Crystal record: Sr2ZrO2Se2 (I4/mmm)

Sr2ZrO2Se2 was derived from Sr2ZrO2S2 (I4/mmm) by replacing S by Se.

How was it computed?
We optimised the atoms and lattice with plane-wave HSE06 in VASP, keeping the symmetry. For comparison we relaxed it with r2SCAN (VASP) and the machine-learned potential SevenNet-0.

Computing times, on virtual CPUs of a shared AMD EPYC server
Method | k-points | One run
HSE06 (VASP) | 3×3×3 | not given
r2SCAN (VASP) | 6×6×6 | not given
TASK (VASP) | 6×6×6 | not given
CAM-B3LYP (our DFT code) | 3×3×3 | 35 s on 1 CPU
SevenNet-0 | n/a | under 1 s on 1 CPU
One run is the wall time to compute the 7-atom cell from scratch, at fixed geometry with those k-points, plus any analysis of its bands, orbitals and charges, which differs between methods. Semilocal runs correct the energies, forces and stresses of HSE06 (VASP) for a coarse k-mesh, and a single run's time leaves them out.

Optical values are for the mean permittivity over polarisations, from direct transitions, broadened by 0.1 eV or more, and lack excitons, local fields and phonons. They have a k-mesh of their own (10×10×10), which can leave them a few per cent off. For HSE06 they come from its own bands, often on a coarser mesh. The onset of absorption is not the band gap. In tests on known crystals, it was typically 23% too low in PBEsol and 8% too low in r2SCAN, but 9% too high with the hybrid HSE06. In tests on transparent crystals, the index at 589 nm was typically 11% too high in PBEsol and 6% too high in r2SCAN, and 3 or 4% off with the hybrid HSE06. The HSE06 k-mesh is coarse, which can put its gap about 0.1 eV off.

Where are the atoms?
The crystal is tetragonal (I4/mmm). Its primitive cell in fractional coordinates:
a, b, c = 4.233, 4.233, 8.56 Å; α, β, γ = 104.32°, 75.68°, 90°
O 0.5 0 0
O 0 0.5 0
Se 0.1688 0.8312 0.6624
Se 0.8312 0.1688 0.3376
Sr 0.3725 0.6275 0.2551
Sr 0.6275 0.3725 0.7449
Zr 0 0 0

What is known of its stability?
At 0 K, PBEsol in the program VASP finds no imaginary vibration at the zone centre, though SevenNet-0 finds it unstable, with imaginary vibration in a supercell of 28 atoms (down to 103i cm⁻¹).

What does the calculation predict?
Band gap (eV): HSE06 gives 2.85, r2SCAN gives 2.23
Formation energy (eV/atom): HSE06 gives −2.711, r2SCAN gives −2.847, SevenNet-0 gives −2.487
Volume per atom (Å³): HSE06 gives 20.53, r2SCAN gives 20.63, SevenNet-0 gives 20.91
Onset of strong absorption (10 per μm), in eV: HSE06 gives 3.57, r2SCAN gives 2.94
Reflectance at 589 nm (%): HSE06 gives 16.9, r2SCAN gives 20.7

In HSE06 the gap is direct; the valence edge is mainly Se p; the conduction edge is mainly Zr d. CAM-B3LYP typically makes a semiconductor's gap 2.5 eV too wide. The hybrid CAM-B3LYP in our DFT code disagrees on the band gap, giving 5.61 eV.